Relaxed structures: CoNi2Al4

In CoNi2Al4, one Ni atom in 8 was replaced by Fe, Cu or Au. All runs used one cell of 28 atoms, in which the atoms and the lattice relaxed.

CoNi2Al4 (R-3m), relaxed in PBEsol:
{"group": "R-3m", "cell": {"a": 4.002, "c": 19.374}, "sites": [["Al", "6c", 0, 0, 0.1281], ["Al", "6c", 0, 0, 0.3785], ["Co", "3a", 0, 0, 0], ["Ni", "6c", 0, 0, 0.2537]]}

CoNi2Al4 (R-3m), relaxed in HSE06:
{"group": "R-3m", "cell": {"a": 3.994, "c": 19.382}, "sites": [["Al", "6c", 0, 0, 0.1279], ["Al", "6c", 0, 0, 0.3782], ["Co", "3a", 0, 0, 0], ["Ni", "6c", 0, 0, 0.2543]]}

CoNi2Al4 (R-3m), relaxed in HSEsol:
{"group": "R-3m", "cell": {"a": 3.967, "c": 19.253}, "sites": [["Al", "6c", 0, 0, 0.1278], ["Al", "6c", 0, 0, 0.3782], ["Co", "3a", 0, 0, 0], ["Ni", "6c", 0, 0, 0.2544]]}

Fe substituting for Ni in CoNi2Al4 (R-3m), 1 in 8, relaxed in r2SCAN:
{"group": "R3m", "cell": {"a": 8.009, "c": 19.395}, "sites": [["Al", "3a", 0, 0, 0.1281], ["Al", "3a", 0, 0, 0.3787], ["Al", "3a", 0, 0, 0.6227], ["Al", "3a", 0, 0, 0.8704], ["Al", "9b", 0.0023, 0.5011, 0.3796], ["Al", "9b", 0.167, 0.334, 0.9548], ["Al", "9b", 0.1673, 0.3347, 0.2051], ["Al", "9b", 0.1699, 0.3398, 0.461], ["Co", "3a", 0, 0, 0.9998], ["Co", "9b", 0.0017, 0.5009, 0.9991], ["Fe", "3a", 0, 0, 0.7463], ["Ni", "3a", 0, 0, 0.2536], ["Ni", "9b", 0.0005, 0.5003, 0.2544], ["Ni", "9b", 0.1667, 0.3334, 0.0794]]}

Fe substituting for Ni in CoNi2Al4 (R-3m), 1 in 8, relaxed in PBEsol:
{"group": "R3m", "cell": {"a": 8.007, "c": 19.368}, "sites": [["Al", "3a", 0, 0, 0.1282], ["Al", "3a", 0, 0, 0.3789], ["Al", "3a", 0, 0, 0.6224], ["Al", "3a", 0, 0, 0.8704], ["Al", "9b", 0.0022, 0.5011, 0.3798], ["Al", "9b", 0.167, 0.334, 0.9546], ["Al", "9b", 0.1674, 0.3348, 0.205], ["Al", "9b", 0.1698, 0.3397, 0.461], ["Co", "3a", 0, 0, 0.9998], ["Co", "9b", 0.0016, 0.5008, 0.9992], ["Fe", "3a", 0, 0, 0.7463], ["Ni", "3a", 0, 0, 0.2536], ["Ni", "9b", 0.0005, 0.5002, 0.2544], ["Ni", "9b", 0.1667, 0.3335, 0.0794]]}

Fe substituting for Ni in CoNi2Al4 (R-3m), 1 in 8, relaxed in HSE06:
{"group": "R3m", "cell": {"a": 7.986, "c": 19.382}, "sites": [["Al", "3a", 0, 0, 0.128], ["Al", "3a", 0, 0, 0.3786], ["Al", "3a", 0, 0, 0.6239], ["Al", "3a", 0, 0, 0.8701], ["Al", "9b", 0.0037, 0.5018, 0.3798], ["Al", "9b", 0.167, 0.334, 0.9548], ["Al", "9b", 0.1677, 0.3354, 0.2051], ["Al", "9b", 0.1708, 0.3417, 0.4606], ["Co", "3a", 0, 0, 0.9998], ["Co", "9b", 0.0018, 0.5009, 0.999], ["Fe", "3a", 0, 0, 0.7463], ["Ni", "3a", 0, 0, 0.2541], ["Ni", "9b", 0.0001, 0.5001, 0.7454], ["Ni", "9b", 0.0006, 0.5003, 0.255]]}

Fe substituting for Ni in CoNi2Al4 (R-3m), 1 in 8, relaxed in HSEsol:
{"group": "R3m", "cell": {"a": 7.933, "c": 19.252}, "sites": [["Al", "3a", 0, 0, 0.1279], ["Al", "3a", 0, 0, 0.3785], ["Al", "3a", 0, 0, 0.6238], ["Al", "3a", 0, 0, 0.8702], ["Al", "9b", 0.0035, 0.5017, 0.3797], ["Al", "9b", 0.167, 0.334, 0.9548], ["Al", "9b", 0.1677, 0.3354, 0.2052], ["Al", "9b", 0.1707, 0.3414, 0.4606], ["Co", "3a", 0, 0, 0.9998], ["Co", "9b", 0.0018, 0.5009, 0.999], ["Fe", "3a", 0, 0, 0.7462], ["Ni", "3a", 0, 0, 0.2542], ["Ni", "9b", 0.0001, 0.5, 0.7453], ["Ni", "9b", 0.0006, 0.5003, 0.2551]]}

Cu substituting for Ni in CoNi2Al4 (R-3m), 1 in 8, relaxed in r2SCAN:
{"group": "R3m", "cell": {"a": 8.028, "c": 19.419}, "sites": [["Al", "3a", 0, 0, 0.1281], ["Al", "3a", 0, 0, 0.3774], ["Al", "3a", 0, 0, 0.6192], ["Al", "3a", 0, 0, 0.8735], ["Al", "9b", 0.0024, 0.5012, 0.8724], ["Al", "9b", 0.0082, 0.5041, 0.1287], ["Al", "9b", 0.1668, 0.3337, 0.9552], ["Al", "9b", 0.169, 0.3381, 0.7105], ["Co", "3a", 0, 0, 0], ["Co", "9b", 0.1674, 0.3349, 0.3339], ["Cu", "3a", 0, 0, 0.7463], ["Ni", "3a", 0, 0, 0.2536], ["Ni", "9b", 0, 0.5, 0.7465], ["Ni", "9b", 0.1668, 0.3336, 0.5867]]}

Cu substituting for Ni in CoNi2Al4 (R-3m), 1 in 8, relaxed in PBEsol:
{"group": "R3m", "cell": {"a": 8.024, "c": 19.401}, "sites": [["Al", "3a", 0, 0, 0.1281], ["Al", "3a", 0, 0, 0.3776], ["Al", "3a", 0, 0, 0.6189], ["Al", "3a", 0, 0, 0.8734], ["Al", "9b", 0.0024, 0.5012, 0.8723], ["Al", "9b", 0.008, 0.504, 0.1287], ["Al", "9b", 0.1669, 0.3337, 0.9551], ["Al", "9b", 0.169, 0.3379, 0.7107], ["Co", "3a", 0, 0, 0], ["Co", "9b", 0.1675, 0.335, 0.3339], ["Cu", "3a", 0, 0, 0.7461], ["Ni", "3a", 0, 0, 0.2536], ["Ni", "9b", 0, 0.5, 0.7466], ["Ni", "9b", 0.1668, 0.3337, 0.5867]]}

Cu substituting for Ni in CoNi2Al4 (R-3m), 1 in 8, relaxed in HSE06:
{"group": "R3m", "cell": {"a": 8.013, "c": 19.411}, "sites": [["Al", "3a", 0, 0, 0.128], ["Al", "3a", 0, 0, 0.3772], ["Al", "3a", 0, 0, 0.6187], ["Al", "3a", 0, 0, 0.8738], ["Al", "9b", 0.003, 0.5015, 0.8726], ["Al", "9b", 0.0091, 0.5045, 0.1287], ["Al", "9b", 0.1669, 0.3338, 0.9553], ["Al", "9b", 0.1694, 0.3388, 0.7103], ["Co", "3a", 0, 0, 0.0001], ["Co", "9b", 0.1674, 0.3348, 0.3339], ["Cu", "3a", 0, 0, 0.7456], ["Ni", "3a", 0, 0, 0.2543], ["Ni", "9b", 0.1667, 0.3334, 0.0792], ["Ni", "9b", 0.1668, 0.3336, 0.5874]]}

Cu substituting for Ni in CoNi2Al4 (R-3m), 1 in 8, relaxed in HSEsol:
{"group": "R3m", "cell": {"a": 7.959, "c": 19.278}, "sites": [["Al", "3a", 0, 0, 0.128], ["Al", "3a", 0, 0, 0.3772], ["Al", "3a", 0, 0, 0.6188], ["Al", "3a", 0, 0, 0.8738], ["Al", "9b", 0.0029, 0.5015, 0.8726], ["Al", "9b", 0.0089, 0.5044, 0.1286], ["Al", "9b", 0.1669, 0.3338, 0.9553], ["Al", "9b", 0.1694, 0.3387, 0.7103], ["Co", "3a", 0, 0, 0.0001], ["Co", "9b", 0.1674, 0.3348, 0.3339], ["Cu", "3a", 0, 0, 0.7454], ["Ni", "3a", 0, 0, 0.2544], ["Ni", "9b", 0.1667, 0.3334, 0.0791], ["Ni", "9b", 0.1668, 0.3336, 0.5875]]}

Au substituting for Ni in CoNi2Al4 (R-3m), 1 in 8, relaxed in r2SCAN:
{"group": "R3m", "cell": {"a": 8.074, "c": 19.56}, "sites": [["Al", "3a", 0, 0, 0.128], ["Al", "3a", 0, 0, 0.3757], ["Al", "3a", 0, 0, 0.6159], ["Al", "3a", 0, 0, 0.8773], ["Al", "9b", 0.0048, 0.5024, 0.8726], ["Al", "9b", 0.0189, 0.5095, 0.1296], ["Al", "9b", 0.1673, 0.3345, 0.9554], ["Al", "9b", 0.1722, 0.3445, 0.7095], ["Au", "3a", 0, 0, 0.7494], ["Co", "3a", 0, 0, 0.0003], ["Co", "9b", 0.0007, 0.5004, 0.9998], ["Ni", "3a", 0, 0, 0.2529], ["Ni", "9b", 0.0007, 0.5003, 0.2536], ["Ni", "9b", 0.1672, 0.3345, 0.0797]]}

Au substituting for Ni in CoNi2Al4 (R-3m), 1 in 8, relaxed in PBEsol:
{"group": "R3m", "cell": {"a": 8.07, "c": 19.54}, "sites": [["Al", "3a", 0, 0, 0.128], ["Al", "3a", 0, 0, 0.3757], ["Al", "3a", 0, 0, 0.6155], ["Al", "3a", 0, 0, 0.8772], ["Al", "9b", 0.005, 0.5025, 0.8725], ["Al", "9b", 0.019, 0.5095, 0.1297], ["Al", "9b", 0.1672, 0.3345, 0.9553], ["Al", "9b", 0.1722, 0.3445, 0.7097], ["Au", "3a", 0, 0, 0.7492], ["Co", "3a", 0, 0, 0.0003], ["Co", "9b", 0.0005, 0.5003, 0.9998], ["Ni", "3a", 0, 0, 0.2528], ["Ni", "9b", 0.0006, 0.5003, 0.2536], ["Ni", "9b", 0.1672, 0.3345, 0.0798]]}

Au substituting for Ni in CoNi2Al4 (R-3m), 1 in 8, relaxed in HSE06:
{"group": "R3m", "cell": {"a": 8.057, "c": 19.542}, "sites": [["Al", "3a", 0, 0, 0.1281], ["Al", "3a", 0, 0, 0.3757], ["Al", "3a", 0, 0, 0.6153], ["Al", "3a", 0, 0, 0.877], ["Al", "9b", 0.0052, 0.5026, 0.8727], ["Al", "9b", 0.0181, 0.5091, 0.1296], ["Al", "9b", 0.1674, 0.3347, 0.9554], ["Al", "9b", 0.1725, 0.3451, 0.7096], ["Au", "3a", 0, 0, 0.7482], ["Co", "3a", 0, 0, 0.0001], ["Co", "9b", 0.0005, 0.5002, 0.9998], ["Ni", "3a", 0, 0, 0.2538], ["Ni", "9b", 0.0005, 0.5002, 0.2544], ["Ni", "9b", 0.1672, 0.3344, 0.079]]}

Au substituting for Ni in CoNi2Al4 (R-3m), 1 in 8, relaxed in HSEsol:
{"group": "R3m", "cell": {"a": 8.003, "c": 19.41}, "sites": [["Al", "3a", 0, 0, 0.128], ["Al", "3a", 0, 0, 0.3757], ["Al", "3a", 0, 0, 0.6153], ["Al", "3a", 0, 0, 0.877], ["Al", "9b", 0.0052, 0.5026, 0.8728], ["Al", "9b", 0.0181, 0.509, 0.1295], ["Al", "9b", 0.1674, 0.3347, 0.9555], ["Al", "9b", 0.1726, 0.3452, 0.7096], ["Au", "3a", 0, 0, 0.748], ["Co", "3a", 0, 0, 0.0001], ["Co", "9b", 0.0004, 0.5002, 0.9998], ["Ni", "3a", 0, 0, 0.2539], ["Ni", "9b", 0.0005, 0.5002, 0.2545], ["Ni", "9b", 0.1672, 0.3344, 0.0789]]}
